Relaxed structures from a DFT study of interstitial Zn in BeO (P63mc)

They can include metastable forms and reference structures, such as a clean host or a free molecule. Learned potentials proposed many of the starting structures, and made any amorphous part.

A periodic cell (Be52O52Zn, charge -1, net moment 1 μB), relaxed in r2SCAN with forces of up to 0.25 eV/Å left:
105
Lattice="6.7271 6.991 0 -2.6908 9.3213 0 4.0363 2.3303 8.741" pbc="T T T"
Be -0.042 1.547 0.032
Be -0.037 6.197 0.01
Be 2.641 6.228 0.05
Be 5.333 6.226 0.04
Be 4.001 8.541 0.022
Be -0.059 10.86 0.023
Be 2.647 10.866 0.029
Be 5.333 10.861 0.033
Be 1.288 13.199 -0.001
Be 3.991 13.187 0.025
Be 1.276 3.876 0.068
O 1.402 8.537 1.532
O -0.047 6.178 1.621
O -1.469 8.475 1.567
O 6.675 8.547 1.638
O -0.011 10.897 1.623
O 1.295 3.875 1.697
O 3.996 3.881 1.672
O 2.637 6.211 1.689
O 5.315 6.223 1.664
O 4.017 8.542 1.666
O 2.644 10.848 1.675
O 5.325 10.871 1.671
O 3.976 13.168 1.656
Be 0.02 7.768 2.075
Be 1.267 10.047 2.134
Be 2.654 3.097 2.21
Be 1.298 5.429 2.231
Be 3.986 5.427 2.201
Be 2.679 7.755 2.209
Be 5.373 7.769 2.198
Be 3.994 10.088 2.206
Be 6.679 10.085 2.222
Be 2.633 12.4 2.198
Be 5.336 12.438 2.187
Be 3.948 14.726 2.177
Be -1.305 10.051 2.25
O 0.619 7.488 3.604
Be 0.08 8.953 3.636
O 7.949 8.257 3.757
O 5.336 12.493 3.842
O 3.714 14.632 3.781
O 2.704 3.133 3.872
O 1.351 5.336 3.873
O 3.963 5.412 3.855
O 2.88 7.734 3.887
O 5.392 7.777 3.864
O 1.305 10.002 3.872
O 3.999 10.108 3.868
O 6.605 10.21 3.87
O 2.623 12.355 3.859
Be 1.309 3.854 4.387
Be 4.005 3.878 4.39
Be 2.671 6.156 4.383
Be 5.262 6.207 4.381
Be 4.102 8.557 4.409
Be 6.643 8.669 4.394
Be 2.642 10.84 4.392
Be 5.317 10.95 4.387
Be 3.944 13.186 4.375
Be 6.762 13.203 4.351
Be 1.605 8.348 4.524
Be -0.121 10.953 4.453
Zn 5.183 15.547 4.553
O 3.999 3.882 6.05
O 2.651 6.205 6.046
O 2.639 10.859 6.037
O 5.328 10.903 6.039
O 8.032 10.869 6.048
O 3.972 13.216 6.042
O 6.689 13.223 6.021
O 5.319 6.215 6.052
O 1.365 8.509 6.087
O 4.024 8.549 6.062
O 9.366 8.549 6.078
O 6.675 8.564 6.057
O 5.248 15.549 6.468
Be 3.987 5.43 6.588
Be 2.691 7.742 6.623
Be 5.358 7.765 6.595
Be 1.291 10.08 6.577
Be 3.998 10.103 6.575
Be 6.684 10.11 6.57
Be 9.377 10.106 6.592
Be 2.642 12.418 6.576
Be 8.026 12.43 6.57
Be 5.333 12.46 6.555
Be 6.665 14.77 6.602
Be 8.008 7.798 6.674
Be 3.926 14.743 6.695
O 3.981 5.435 8.23
O 2.661 7.749 8.235
O 5.349 7.758 8.235
O 3.996 10.089 8.204
O 6.7 10.097 8.197
O 9.379 10.102 8.223
O 2.638 12.411 8.209
O 5.339 12.445 8.19
O 8.026 12.421 8.223
O 8.001 17.066 8.202
O 6.611 5.408 8.309
O 8.02 7.816 8.305
O 6.707 14.732 8.268
Be 2.617 10.853 8.726
Be 5.365 10.883 8.69

A periodic cell (Be112O112Zn, charge +2), relaxed in r2SCAN with forces of up to 0.13 eV/Å left:
225
Lattice="-1.3454 11.6517 -4.3705 -9.4179 6.991 4.3705 9.4179 -2.3303 8.741" pbc="T T T"
O -1.35 8.542 -2.722
O -0.022 10.895 -2.725
Be -1.303 10.052 -2.18
Zn -2.487 12.554 -2.013
O 0.003 3.134 -0.567
O -1.344 5.447 -0.536
O -2.697 7.766 -0.532
O -0.009 7.777 -0.537
O -4.039 10.087 -0.509
O -1.371 10.112 -0.547
O 1.332 10.108 -0.539
O -5.395 12.436 -0.509
O -6.733 14.76 -0.528
O -2.704 12.423 -0.216
Be 0.081 1.605 -0.052
Be -1.327 3.911 -0.016
Be -2.692 6.212 0.002
Be 0 6.223 -0.001
Be -4.044 8.511 0.033
Be -1.352 8.538 0.006
Be 1.334 8.553 -0.009
Be -5.395 10.87 0.033
Be -0.005 10.885 0.006
Be -6.761 13.22 0.033
Be -8.078 15.542 0.003
Be -5.392 15.543 0.009
Be -2.695 10.839 0.111
Be -4.072 13.225 0.111
O 0.261 1.708 1.541
O -4.045 3.887 1.648
O -1.344 3.858 1.645
O 1.386 3.942 1.646
O 2.692 6.226 1.644
O 1.329 8.549 1.641
O -6.726 8.552 1.642
O -8.07 10.878 1.642
O -5.384 6.215 1.65
O -2.692 6.208 1.651
O -0.005 6.216 1.652
O -4.042 8.537 1.661
O -1.353 8.545 1.651
O 4.023 8.547 1.653
O -2.697 10.845 1.719
O -5.383 10.876 1.661
O -0.011 10.876 1.655
O 2.685 10.875 1.651
O -9.421 13.207 1.65
O -6.737 13.211 1.661
O -4.067 13.22 1.72
O -1.323 13.219 1.726
O -8.08 15.543 1.651
O -5.386 15.538 1.655
Be 2.653 7.759 2.136
Be 4.021 10.102 2.129
Be 1.454 0.81 2.179
Be 2.717 3.124 2.186
Be -2.715 3.173 2.193
Be 0.078 3.188 2.18
Be -1.347 5.445 2.187
Be 4.035 5.442 2.18
Be -4.042 5.453 2.191
Be 1.353 5.464 2.186
Be -5.386 7.765 2.19
Be -2.694 7.764 2.194
Be -0.015 7.768 2.183
Be -6.731 10.1 2.189
Be -4.047 10.084 2.224
Be -1.344 10.086 2.217
Be 1.332 10.098 2.177
Be -8.079 12.432 2.187
Be -5.401 12.428 2.22
Be -2.697 12.427 2.221
Be 0.011 12.423 2.216
Be -9.412 14.751 2.187
Be -6.734 14.766 2.19
Be -4.045 14.773 2.214
Be -8.066 17.092 2.184
O 1.335 0.788 3.839
O 4.038 0.778 3.839
O -2.695 3.082 3.826
O 0 3.094 3.841
O 2.689 3.109 3.838
O 5.378 3.111 3.837
O -6.721 5.44 3.838
O -4.034 5.434 3.838
O -1.348 5.425 3.834
O 1.336 5.433 3.841
O 4.028 5.444 3.837
O 2.631 7.741 3.804
O -8.052 7.764 3.806
O -5.373 7.766 3.834
O -2.692 7.762 3.838
O -0.015 7.764 3.836
O 5.355 7.791 3.83
O -6.727 10.102 3.836
O 1.339 10.093 3.835
O 4.036 10.075 3.826
O -8.076 12.442 3.83
O -6.733 14.769 3.836
O -4.044 10.093 3.856
O -1.345 10.091 3.854
O -5.391 12.43 3.853
O -2.695 12.428 3.858
O 0.004 12.423 3.854
O -4.04 14.77 3.858
Be 3.914 8.482 4.174
Be 6.814 8.461 4.191
Be 4.028 -0.77 4.363
Be 2.701 1.559 4.376
Be 5.38 1.559 4.362
Be -1.343 3.881 4.379
Be 1.349 3.885 4.378
Be 4.033 3.877 4.369
Be -8.042 6.224 4.356
Be -5.375 6.218 4.372
Be -2.69 6.212 4.374
Be -0.01 6.21 4.373
Be 2.67 6.186 4.368
Be 5.37 6.18 4.371
Be -4.031 8.54 4.38
Be -1.356 8.539 4.38
Be 1.302 8.544 4.366
Be -6.698 8.552 4.364
Be -8.056 10.9 4.362
Be -5.381 10.877 4.383
Be -2.695 10.871 4.383
Be -0.013 10.874 4.382
Be 2.649 10.887 4.372
Be -6.732 13.212 4.367
Be -4.041 13.204 4.374
Be -1.347 13.202 4.374
Be 1.337 13.209 4.376
Be -5.392 15.542 4.358
Be 0.041 1.578 4.495
Be 5.354 9.308 5.414
O 6.615 8.448 5.916
O 5.236 10.832 5.915
O 6.726 -0.772 6.033
O 2.691 1.547 6.026
O 5.376 1.558 6.013
O -1.35 3.878 6.028
O 1.343 3.885 6.028
O 4.025 3.873 6.02
O 6.725 3.877 6.021
O -5.381 6.215 6.023
O -2.692 6.214 6.025
O -0.003 6.213 6.025
O 2.69 6.223 6.019
O 5.361 6.165 6.027
O -4.017 8.546 6.027
O -1.343 8.546 6.028
O 1.349 8.545 6.019
O -6.655 8.555 6.018
O 4.086 8.578 5.989
O -5.371 10.887 6.029
O -2.694 10.881 6.029
O -0.014 10.874 6.027
O 2.635 10.888 6.028
O -4.037 13.214 6.029
O -1.346 13.202 6.021
O 1.338 13.213 6.026
O -2.689 15.542 6.04
Be 4.034 0.781 6.55
Be 6.726 0.814 6.506
Be -1.316 14.744 6.512
Be -4.045 14.756 6.503
Be 0 3.12 6.587
Be 2.685 3.098 6.557
Be 5.374 3.107 6.552
Be 8.075 3.111 6.551
Be -4.036 5.441 6.554
Be -1.351 5.438 6.554
Be 1.334 5.432 6.557
Be 4.01 5.398 6.564
Be 6.733 5.403 6.563
Be 2.639 7.742 6.562
Be -5.346 7.77 6.559
Be -2.685 7.769 6.556
Be -0.014 7.763 6.556
Be -4.032 10.101 6.557
Be -1.359 10.1 6.558
Be 1.297 10.099 6.566
Be -2.692 12.427 6.554
Be -0.005 12.425 6.556
Be 2.663 12.456 6.567
Be 5.367 7.594 6.66
Be 3.874 10.176 6.659
O 4.038 0.771 8.21
O 6.724 0.832 8.169
O -0.003 3.117 8.228
O 2.687 3.103 8.206
O 5.374 3.114 8.206
O -4.04 5.443 8.211
O -1.347 5.44 8.212
O 1.345 5.444 8.205
O 4.029 5.433 8.208
O -2.69 7.767 8.209
O 0.004 7.768 8.204
O 2.698 7.776 8.188
O -1.35 10.101 8.206
O 1.338 10.098 8.209
O -2.697 12.437 8.213
O 0.001 12.422 8.208
O -1.302 14.735 8.173
O 8.046 -1.562 8.253
Be 6.692 -0.652 8.562
Be 5.359 1.582 8.733
Be -1.346 3.89 8.74
Be 1.35 3.888 8.737
Be 4.027 3.88 8.743
Be -2.692 6.221 8.726
Be -0.001 6.218 8.735
Be 2.69 6.212 8.741
Be -1.345 8.55 8.728
Be 1.34 8.549 8.742
Be -2.695 10.867 8.739
Be -0.009 10.872 8.744
Be -1.334 13.177 8.734
O 1.353 3.886 10.381
O -0.005 6.214 10.398
O -1.344 8.554 10.376
Be 2.694 3.113 10.926
Be -1.342 5.445 10.887
Be 1.358 5.436 10.906
Be 0.001 7.784 10.903

A periodic cell (Be112O112Zn), relaxed in r2SCAN:
225
Lattice="-1.3454 11.6517 -4.3705 -9.4179 6.991 4.3705 9.4179 -2.3303 8.741" pbc="T T T"
O -1.3 8.644 -2.722
O -2.691 10.893 -2.722
O 0.009 10.905 -2.719
O -4.037 13.201 -2.704
Be -1.329 10.141 -2.184
Be -2.691 12.429 -2.177
O 0.007 3.102 -0.529
O -0.02 7.749 -0.53
O -2.686 7.779 -0.527
O -4.037 10.099 -0.538
O -1.35 10.112 -0.529
O 1.324 10.078 -0.54
O -5.385 12.426 -0.526
O -2.695 12.429 -0.528
O -6.751 14.741 -0.485
O -1.402 5.404 -0.413
Be 0.009 1.542 0.001
Be 0.003 6.214 0.017
Be 1.334 8.532 -0.003
Be -4.04 8.557 0
Be -1.339 8.567 0.002
Be -5.381 10.873 0
Be -2.695 10.878 0.003
Be -0.004 10.876 0
Be 2.669 10.858 -0.011
Be -6.737 13.188 0.024
Be -4.04 13.194 0.021
Be -1.35 13.199 0.011
Be -8.092 15.529 0.024
Be -5.391 15.527 0.024
Be -1.236 3.816 0.143
Be -2.691 6.378 0.228
O 2.684 6.211 1.647
O -6.722 8.545 1.648
O 1.324 8.514 1.647
O 4.032 8.539 1.648
O 2.629 10.783 1.648
O -8.058 10.863 1.648
O -5.378 10.87 1.649
O -0.003 1.561 1.655
O -1.336 3.87 1.727
O 1.34 3.883 1.651
O -5.419 6.232 1.724
O 0.002 6.204 1.667
O -4.035 8.543 1.66
O -1.346 8.552 1.659
O -2.697 10.874 1.652
O -0.012 10.871 1.65
O -9.394 13.188 1.658
O -6.727 13.195 1.667
O -4.042 13.198 1.662
O -1.354 13.199 1.655
O -8.075 15.528 1.664
O -5.388 15.527 1.666
O -4.064 3.815 1.797
O -2.649 6.264 1.797
Be 1.347 0.788 2.184
Be 0.021 3.095 2.229
Be 2.689 3.107 2.17
Be -4.051 5.439 2.217
Be 1.352 5.434 2.193
Be 4.038 5.448 2.165
Be -5.39 7.777 2.211
Be -0.005 7.757 2.193
Be 2.686 7.765 2.179
Be -6.723 10.096 2.178
Be -4.039 10.101 2.186
Be -1.349 10.105 2.183
Be 1.316 10.057 2.182
Be 4.033 10.098 2.169
Be -8.081 12.418 2.184
Be -5.386 12.422 2.189
Be -2.696 12.427 2.187
Be -0.006 12.426 2.177
Be -9.427 14.753 2.176
Be -6.733 14.752 2.194
Be -4.041 14.756 2.192
Be -8.081 17.084 2.184
Be -2.692 3.076 2.257
Be -1.321 5.441 2.253
Be -2.685 7.812 2.254
O 3.964 0.738 3.735
O 1.328 0.775 3.833
O 2.679 3.101 3.81
O 5.384 3.107 3.824
O 1.353 5.433 3.842
O 4.036 5.459 3.806
O -8.072 7.769 3.83
O -0.002 7.758 3.837
O 2.69 7.774 3.83
O 5.377 7.793 3.827
O -6.727 10.103 3.83
O -4.04 10.102 3.833
O -1.346 10.103 3.83
O 1.334 10.083 3.835
O 4.035 10.114 3.836
O -8.091 12.422 3.843
O -5.391 12.428 3.834
O -2.692 12.43 3.831
O 0.002 12.427 3.827
O -6.735 14.752 3.842
O -4.039 14.763 3.835
O -2.687 3.095 3.882
O 0.005 3.101 3.859
O -6.742 5.428 3.853
O -4.04 5.429 3.859
O -1.335 5.427 3.876
O -5.383 7.773 3.851
O -2.692 7.785 3.872
Be 5.345 1.45 4.219
Be 2.681 1.545 4.344
Be 4.005 3.906 4.321
Be 5.384 6.234 4.337
Be -1.341 3.874 4.404
Be 1.349 3.879 4.381
Be -8.074 6.221 4.375
Be -5.388 6.204 4.371
Be -2.694 6.209 4.382
Be 0.009 6.207 4.385
Be 2.695 6.223 4.369
Be -1.336 8.55 4.37
Be 1.343 8.537 4.369
Be -6.732 8.55 4.359
Be -4.042 8.554 4.382
Be 4.034 8.553 4.365
Be 6.726 8.557 4.365
Be -8.059 10.874 4.371
Be -5.382 10.878 4.364
Be -2.693 10.878 4.361
Be 0.001 10.875 4.362
Be 2.672 10.851 4.373
Be 5.377 10.863 4.385
Be -6.735 13.203 4.371
Be -4.044 13.212 4.353
Be -1.341 13.208 4.356
Be 1.332 13.2 4.373
Be -5.387 15.537 4.371
O 5.266 1.146 5.733
O 7.023 4.194 5.721
O 3.901 3.963 5.945
O 6.751 -0.798 6.026
O 2.68 1.54 6.006
O -1.348 3.876 6.04
O 1.327 3.877 6.027
O -5.389 6.196 6.005
O -2.691 6.2 6.016
O 0.005 6.206 6.022
O 2.684 6.235 6.021
O 5.384 6.236 6.003
O -4.045 8.545 6.017
O -1.331 8.538 5.996
O 1.35 8.543 6.014
O -6.744 8.557 5.993
O 4.036 8.553 6.018
O -5.383 10.879 6.012
O -2.692 10.879 6.003
O 0.008 10.879 6.002
O 2.682 10.863 6.031
O -4.048 13.22 5.986
O -1.332 13.216 5.994
O 1.348 13.2 6.033
O -2.688 15.533 6.019
Zn 5.514 3.036 6.325
Be 6.685 0.852 6.396
Be 7.971 3.1 6.391
Be 3.996 0.687 6.504
Be 2.678 3.103 6.547
Be 4.03 5.453 6.544
Be 6.78 5.519 6.499
Be -5.414 7.751 6.505
Be -2.678 7.756 6.515
Be 0.014 7.758 6.538
Be 5.382 7.779 6.546
Be -4.038 10.101 6.541
Be -1.331 10.093 6.511
Be -2.694 12.463 6.495
Be -4.039 14.767 6.544
Be -1.345 14.765 6.547
Be -0.004 3.102 6.562
Be -4.041 5.434 6.555
Be -1.343 5.432 6.559
Be 1.35 5.433 6.555
Be 2.692 7.773 6.553
Be 1.339 10.088 6.555
Be 4.031 10.093 6.566
Be -0.008 12.427 6.552
Be 2.651 12.392 6.632
Be 6.63 2.387 7.856
O -2.661 7.741 8.129
O -1.313 10.082 8.126
O -2.698 12.511 8.096
O 8.069 -1.532 8.211
O 4.026 0.76 8.218
O 0.006 3.107 8.207
O 2.719 3.1 8.214
O -4.042 5.437 8.206
O -1.336 5.43 8.204
O 1.361 5.426 8.205
O 4.055 5.415 8.212
O 0.032 7.745 8.171
O 2.702 7.761 8.204
O 1.347 10.087 8.205
O -0.012 12.426 8.207
O -1.344 14.784 8.196
O 6.723 0.836 8.314
Be -2.623 10.96 8.582
O 5.437 3.07 8.688
Be -1.343 3.884 8.741
Be 1.356 3.878 8.74
Be -2.686 6.207 8.737
Be 0.012 6.204 8.733
Be 2.701 6.207 8.738
Be -1.319 8.525 8.653
Be 1.353 8.534 8.735
Be 0 10.867 8.739
Be -1.349 13.23 8.728
Be 4.033 3.884 8.818
Be 5.238 1.464 8.968
O -1.278 8.5 10.278
O 1.348 3.881 10.389
O 0.015 6.201 10.387
Be -1.343 5.441 10.919
Be 1.351 5.433 10.92
Be 0.012 7.758 10.892
Be 2.675 3.103 10.955

A periodic cell (Be112O112Zn, charge -2), relaxed in r2SCAN:
225
Lattice="-1.3454 11.6517 -4.3705 -9.4179 6.991 4.3705 9.4179 -2.3303 8.741" pbc="T T T"
O -2.07 11.369 -2.923
O -1.362 8.581 -2.735
O 0.162 10.888 -2.711
O -3.93 13.222 -2.618
Be -1.296 10.196 -2.221
Be -2.336 12.655 -2.028
O 0.035 3.158 -0.541
O -1.334 5.449 -0.53
O -2.703 7.762 -0.524
O -0.01 7.786 -0.544
O -1.347 10.121 -0.542
O 1.358 10.1 -0.531
O -5.399 12.432 -0.483
O -2.62 12.487 -0.455
O -6.723 14.771 -0.524
O -4.105 10.024 -0.083
Be 0.052 1.597 -0.009
Be -1.346 3.876 -0.003
Be -2.686 6.207 -0.002
Be 0 6.234 -0.003
Be -1.363 8.564 -0.014
Be 1.342 8.554 0.001
Be -2.718 10.872 0.009
Be 0.002 10.878 -0.003
Be -6.738 13.218 0.016
Be -4.028 13.211 0.005
Be -8.075 15.546 0
Be -4.055 8.475 0.123
Be -5.428 10.871 0.095
O 0.005 6.238 1.649
O 2.705 6.233 1.625
O 4.031 8.55 1.612
O -1.36 8.551 1.649
O 1.33 8.559 1.633
O 2.677 10.882 1.625
O -9.421 13.219 1.648
O -8.064 15.537 1.65
O 0.19 1.788 1.679
O -4.018 3.88 1.661
O -1.321 3.92 1.665
O 1.4 3.973 1.655
O -5.382 6.197 1.66
O -2.684 6.208 1.657
O -6.711 8.548 1.665
O -8.076 10.893 1.654
O -5.434 10.907 1.739
O -2.664 10.896 1.7
O -0.002 10.875 1.653
O -6.735 13.224 1.66
O -4.035 13.206 1.662
O -1.324 13.22 1.686
O -5.375 15.536 1.653
O -4.037 8.466 1.754
Be 1.431 0.807 2.176
Be -2.66 3.121 2.199
Be 2.713 3.133 2.184
Be 0.074 3.245 2.21
Be -4.029 5.43 2.188
Be 4.036 5.441 2.166
Be -1.337 5.456 2.186
Be 1.374 5.493 2.193
Be -5.388 7.742 2.224
Be -2.68 7.749 2.218
Be -0.002 7.786 2.187
Be 2.691 7.779 2.215
Be -6.744 10.106 2.215
Be -4.041 10.092 2.153
Be -1.345 10.102 2.194
Be 1.348 10.096 2.186
Be 4.03 10.099 2.156
Be -8.077 12.446 2.186
Be -5.394 12.445 2.208
Be -2.681 12.43 2.198
Be 0.008 12.414 2.201
Be -9.434 14.786 2.174
Be -6.73 14.767 2.186
Be -4.034 14.755 2.186
Be -8.015 17.087 2.192
O 5.377 7.615 3.684
O 3.989 10.159 3.736
O 1.364 0.786 3.844
O 4.047 0.777 3.835
O 2.685 3.097 3.834
O 5.383 3.098 3.837
O -6.712 5.439 3.833
O -4.028 5.439 3.84
O -1.348 5.442 3.84
O 1.326 5.427 3.839
O 4 5.39 3.797
O 2.572 7.7 3.773
O -8.036 7.784 3.84
O -0.039 7.767 3.828
O -4.035 10.097 3.837
O -1.344 10.094 3.845
O 1.335 10.101 3.836
O -5.384 12.443 3.84
O -2.683 12.43 3.836
O 0.004 12.422 3.843
O -8.068 12.458 3.829
O -6.729 14.772 3.825
O -4.034 14.761 3.824
O -2.683 3.124 3.858
O 0.014 3.142 3.867
O -5.381 7.759 3.862
O -2.688 7.758 3.858
O -6.729 10.106 3.858
Be 2.686 6.245 4.344
Be 5.365 6.152 4.313
Be 6.645 8.698 4.297
Be 4.04 -0.776 4.368
Be 5.389 1.549 4.379
Be 0.051 1.59 4.436
Be 2.704 1.551 4.374
Be -4.033 3.888 4.375
Be -1.339 3.897 4.384
Be 1.357 3.901 4.382
Be 4.026 3.869 4.366
Be -8.08 6.223 4.383
Be -5.377 6.209 4.381
Be -2.686 6.213 4.378
Be 0.001 6.223 4.366
Be -4.032 8.547 4.368
Be -1.348 8.543 4.377
Be 1.362 8.524 4.36
Be -6.71 8.552 4.384
Be 5.432 10.592 4.37
Be -8.06 10.914 4.378
Be -5.374 10.881 4.365
Be -2.691 10.87 4.363
Be 0.003 10.866 4.375
Be 2.7 10.863 4.361
Be -6.724 13.226 4.371
Be -4.031 13.201 4.356
Be -1.34 13.204 4.372
Be 1.35 13.198 4.379
Be -5.384 15.539 4.366
Be 4.461 8.728 4.531
O 5.333 5.888 5.927
O 3.584 8.693 5.923
Be 5.795 9.294 5.853
O 2.684 1.531 6.024
O 5.386 1.535 6.023
O 3.997 3.798 6.022
O 6.756 3.83 6.023
O -1.343 3.881 6.03
O 1.345 3.875 6.031
O -5.33 6.212 6.026
O -2.681 6.208 6.024
O -0.014 6.205 6.021
O 2.668 6.191 6.02
O -4.026 8.547 6.021
O -1.385 8.544 6.024
O 1.199 8.543 6.024
O -6.664 8.57 6.028
O -5.364 10.875 6.012
O -2.688 10.867 6.013
O -0.017 10.886 6.024
O 2.657 10.942 6.035
O -4.029 13.173 5.968
O -1.343 13.206 6.007
O 1.339 13.219 6.027
O -2.683 15.543 5.981
Be 3.991 5.341 6.543
Be 1.341 5.431 6.549
Be 6.722 5.397 6.538
Be 2.552 7.769 6.53
Be 1.322 10.097 6.543
Be -2.687 12.424 6.54
Be -4.05 14.729 6.503
Be 4.041 0.765 6.562
Be 6.736 0.758 6.589
Be 0.007 3.114 6.571
Be 2.676 3.069 6.564
Be 5.384 3.081 6.558
Be 8.084 3.09 6.561
Be -4.016 5.434 6.558
Be -1.342 5.433 6.556
Be -5.352 7.77 6.556
Be -2.7 7.768 6.556
Be -0.061 7.766 6.556
Be -4.029 10.101 6.553
Be -1.351 10.097 6.554
Be 3.915 10.064 6.622
Be -0.005 12.436 6.559
Be 2.688 12.45 6.561
Be -1.349 14.766 6.555
Zn 5.322 7.634 6.695
O 8.207 -1.42 8.027
O 4.032 0.788 8.207
O 6.745 0.799 8.212
O 0.005 3.108 8.207
O 2.682 3.095 8.213
O 5.383 3.102 8.213
O -4.03 5.439 8.196
O -1.34 5.439 8.195
O 1.348 5.43 8.197
O 4.024 5.408 8.22
O -2.692 7.769 8.2
O -0.017 7.768 8.203
O 2.658 7.76 8.225
O -1.339 10.086 8.204
O 1.342 10.103 8.209
O -2.668 12.387 8.175
O 0.006 12.43 8.207
O -1.316 14.749 8.161
Be 5.411 1.523 8.738
Be -1.342 3.885 8.733
Be 1.347 3.885 8.745
Be 4.033 3.861 8.747
Be -2.689 6.219 8.73
Be 0.016 6.221 8.719
Be 2.691 6.213 8.746
Be -1.348 8.54 8.748
Be 1.331 8.547 8.743
Be -2.681 10.863 8.74
Be -0.003 10.882 8.737
Be -1.364 13.235 8.719
O -2.686 6.223 10.347
O 0.049 6.24 10.337
O 1.354 3.897 10.386
O -1.335 8.534 10.392
Be -1.31 5.475 10.842
Be 2.684 3.108 10.934
Be 1.355 5.445 10.927
Be 0.01 7.776 10.925
